Crystal record: MgZrIrIn (F-43m)

The starting structure is a calculated one from the Open Quantum Materials Database.

VASP relaxed the cell in r2SCAN, with PBE PAW potentials (Mg, Zr_sv, In_d, Ir), a 450 eV cutoff, Gaussian smearing of 0.02 eV. A copy was also relaxed with the hybrid HSE06 (VASP).

Computing times, on virtual CPUs of a shared Intel Xeon server
Method | k-points | One run
r2SCAN (VASP) | 8×8×8 | not given
TM (VASP) | 8×8×8 | not given
SCAN (GPAW) | 8×8×8 | 2.1 min on 2 CPUs
HSE06 (VASP) | 4×4×4 | not given
CAM-B3LYP (VASP) | 4×4×4 | not given
One run is the wall time to compute the 4-atom cell from scratch, at fixed geometry with those k-points, plus any analysis of its bands, orbitals and charges, which differs between methods. Semilocal runs correct the energies, forces and stresses of HSE06 (VASP) and CAM-B3LYP (VASP) for a coarse k-mesh, and a single run's time leaves them out.

Spin-orbit coupling is left out of the gap, though the crystal holds Ir. A mobility here is the drift mobility that phonons alone allow, with no impurities, defects or alloy disorder; a Hall mobility can be 0.6 to 2 times that. It is from the Boltzmann equation at the r2SCAN geometry, with bands fitted to a separate HSE06 run and spin–orbit coupling added. The phonons and couplings are PBEsol's, as the program for them takes no meta-GGA. The phonons are adjusted to match the speeds of sound and zone-centre vibrations of r2SCAN (VASP), and PBEsol's permittivity is lowered by a rule tuned to measured ones. In tests with r2SCAN the mobility was 0.7 to 1.2 times the highest measured one for the purest crystals (Si, Ge, GaAs and InP). Across 33 crystals this ratio was typically 1.3, as it was with PBEsol, and between 0.8 and 5 in four cases out of five. A change of under about 10% can be numerical. The HSE06 k-mesh is coarse, which can put its gap about 0.05 eV off.

The crystal is cubic, F-43m (No. 216), with a = 6.597 Å. Its sites are Mg 4a (0, 0, 0); Zr 4c (1/4, 1/4, 1/4); In 4d (1/4, 1/4, 3/4); Ir 4b (0, 0, 1/2).

Property | r2SCAN | HSE06
Band gap (eV) | 0.88 | 1.13
Formation energy (eV/atom) | −0.596 | −0.644
Volume per atom (Å³) | 17.95 | 17.79
Electron mobility at 300 K (mean over directions), in cm²/(V s) | 42.5 | n/a

In r2SCAN the gap is indirect; the valence edge is mainly Ir d and Zr d; the conduction edge is mainly Ir d. CAM-B3LYP typically makes a semiconductor's gap 2.5 eV too wide. The hybrid CAM-B3LYP in the program VASP disagrees on the band gap, giving 3.33 eV. Local-orbital BLYP in the program SIESTA disagrees on the band gap, giving 0.55 eV.

At 0 K, r2SCAN finds no imaginary vibration at the zone centre.